Relaxed structures: YScN2

A uniaxial stress strained YScN2 along [100]. Positive strain is tensile. Indices refer to the conventional cell of the ordered crystal (C2/m). On the cubic axes of the simpler crystal in which Sc and Y aren't told apart, [100] is of the type <332>. The atoms and the rest of the lattice relaxed, so that the only stress is the imposed one.

YScN2 (C2/m), -0.8% uniaxial strain along [100], relaxed in PBEsol (VASP):
{"group": "C2/m", "cell": {"a": 10.864, "b": 3.31, "c": 5.748, "beta": 100.02}, "sites": [["N", "2a", 0, 0, 0], ["N", "2d", 0, 0.5, 0.5], ["N", "4i", 0.2463, 0, 0.767], ["Sc", "4i", 0.1268, 0.5, 0.8803], ["Y", "4i", 0.1243, 0, 0.371]]}

YScN2 (C2/m), +0.8% uniaxial strain along [100], relaxed in PBEsol (VASP):
{"group": "C2/m", "cell": {"a": 11.04, "b": 3.3, "c": 5.732, "beta": 100.21}, "sites": [["N", "2a", 0, 0, 0], ["N", "2d", 0, 0.5, 0.5], ["N", "4i", 0.2463, 0, 0.7666], ["Sc", "4i", 0.127, 0.5, 0.8798], ["Y", "4i", 0.124, 0, 0.3713]]}

YScN2 (C2/m), +1.6% uniaxial strain along [100], relaxed in PBEsol (VASP):
{"group": "C2/m", "cell": {"a": 11.127, "b": 3.295, "c": 5.725, "beta": 100.32}, "sites": [["N", "2a", 0, 0, 0], ["N", "2d", 0, 0.5, 0.5], ["N", "4i", 0.2463, 0, 0.7664], ["Sc", "4i", 0.1271, 0.5, 0.8795], ["Y", "4i", 0.1239, 0, 0.3714]]}

YScN2 (C2/m), +1.6% uniaxial strain along [100], other dimensions held, relaxed in PBEsol (VASP):
{"group": "C2/m", "cell": {"a": 11.127, "b": 3.305, "c": 5.743, "beta": 100.26}, "sites": [["N", "2a", 0, 0, 0], ["N", "2d", 0, 0.5, 0.5], ["N", "4i", 0.2464, 0, 0.7665], ["Sc", "4i", 0.1273, 0.5, 0.8797], ["Y", "4i", 0.1238, 0, 0.3713]]}
